Computed properties of Si8Ge7C (Pm)

This crystal was derived from SiGe (Pm; itself made from Ge by substitution) by replacing 12.5% of the Ge by C in an ordered pattern.

How was it computed?
GPAW relaxed the cell in PBE, with GPAW's PBE PAW data sets, plane waves to 500 eV, Gaussian smearing of 0.1 eV. A copy was also relaxed with the machine-learned potential PET-MAD-S 1.6.

Computing times, on virtual CPUs of a shared server
Method | k-points | One run
PBE (GPAW) | 5×8×3 | 2 min on 8 CPUs
r2SCAN (VASP) | 5×8×3 | not given
PET-MAD-S 1.6 | n/a | under 1 s on 1 CPU
One run is the wall time to compute the 16-atom cell from scratch, at fixed geometry with those k-points, plus any analysis of its bands, orbitals and charges, which differs between methods.

The density of states is a broadened average over interpolated bands, and can be 20% or more from the value at the Fermi level itself. The formation energy's elemental references include diamond-cubic C.

Where are the atoms?
Monoclinic, Pm (No. 6), with a = 6.692 Å, b = 3.875 Å, c = 12.666 Å, β = 90.2°
Si 1a (0.005, 0, 0.4364), 1b (0.838, 1/2, 0.8342), 1b (0.501, 1/2, 0.4107), 1b (0.489, 1/2, 0.5925), 1b (0.504, 1/2, 0.0938), 1a (0.294, 0, 0.6426), 1a (0.328, 0, 0.8308), 1a (0.664, 0, 0.1593)
C 1a (0.014, 0, 0.5891)
Ge 1a (0.000, 0, 0.9018), 1a (0.995, 0, 0.0940), 1b (0.161, 1/2, 0.3593), 1b (0.864, 1/2, 0.6413), 1b (0.169, 1/2, 0.1632), 1b (0.499, 1/2, 0.8985), 1a (0.677, 0, 0.3525)

What is known of its stability?
At 0 K, PET-MAD-S 1.6 finds no imaginary vibration in a supercell of 64 atoms. In PBE it is unstable against its elements.

What does the calculation predict?
Property | Method and value
Formation energy (eV/atom) | PBE gives 0.149, PET-MAD-S 1.6 gives 0.135
Volume per atom (Å³) | PBE gives 20.53, PET-MAD-S 1.6 gives 19.92
Bulk modulus (GPa) | PET-MAD-S 1.6 gives 85
Density of states within 0.4 eV of E_F (states/eV per atom) | PBE gives 0.08

It has no band gap in PBE, and the states at the Fermi level are mainly Si p and Ge p.